SrMnZnF6 (P-31c)

The starting structure is that of LiCaCrF6 (P-31c), with Cr replaced by Mn, Li replaced by Zn, and Ca replaced by Sr.

Method
VASP relaxed the atoms and the lattice in PBE+U, with PBE PAW potentials (F, Mn_pv, Zn, Sr_sv), a 520 eV cutoff, Gaussian smearing of 0.05 eV, U = 3.9 eV on Mn d and 5×5×2 k-points along the computed cell's own vectors. r2SCAN was run once at that geometry, with no U, from the same starting spins. The spins are collinear and spin–orbit coupling is left out, so no moment has an orbital part. An atom's moment is the part within a sphere round it, so the atoms' moments needn't add up to the cell's. In a test, such moments on V to Ni lay typically 0.2 to 0.4 μB from measured ordered moments. In a test, a search of spin orders like the one below ended with antiparallel spins for three in four known antiferromagnets, and with parallel ones for seven in eight ferromagnets.

Computing times, on virtual CPUs of a shared server
Method | k-points | Work | Runs | Total CPU time
PBE+U (VASP) | 5×5×2 | 1 cell of 18 atoms, relaxed | 3 | 52 min
r2SCAN (VASP) | 5×5×2 | 1 cell of 18 atoms, fixed geometry | 1 | 57 min
A total includes any relaxation, mostly from another method's geometry, and further runs for band edges, spin states, other properties or references, whose cells and meshes can differ.

The PBE+U formation energy is against the pure elements, each relaxed by the same method but with no U on Mn. It includes the fitted corrections of Wang et al. (2021) that the Materials Project uses: −0.462 eV for each F and −1.668 eV for each Mn. In a test on known compounds, such values lay typically 0.05 eV per atom from measured enthalpies, and over 0.18 in one case of ten. It doesn't show whether the crystal is stable against other compounds.

Structure
The crystal is trigonal, P-31c (No. 163), with a = 5.519 Å, c = 10.488 Å. These and the sites are of the conventional cell, and the computed one has 18 atoms.

Element | Site | Position | Spin moment in PBE+U (μB) | Spin moment in r2SCAN (μB)
F | 12i | 0.0100, 0.3635, 0.1412 | 0.02 | 0.03
Mn | 2d | 2/3, 1/3, 1/4 | 4.68 | 4.62
Zn | 2c | 1/3, 2/3, 1/4 | 0.00 | 0.00
Sr | 2b | 0, 0, 0 | 0.00 | 0.00

Results
Property | Method and value
Net spin moment of the 18-atom cell | PBE+U gives 10.00 μB, r2SCAN gives 10.00 μB
Formation energy | PBE+U gives −3.269 eV/atom
Volume | PBE+U gives 15.37 Å³ per atom

In PBE+U the state given has parallel spins, and a gap at the computed k-points. Its spins started with sizes of 5 μB on Mn. The crystal was first relaxed from a start with parallel spins, and one other pattern of signs was then tried at that geometry. The first state is the one given. The other had antiparallel spins that cancel, and lay within 1 meV per atom of Mn of it, above or below. So small a difference leaves the true order open. The relaxation kept the symmetry of the atoms and their starting spins. Any distortions of under 0.02 Å were then averaged out.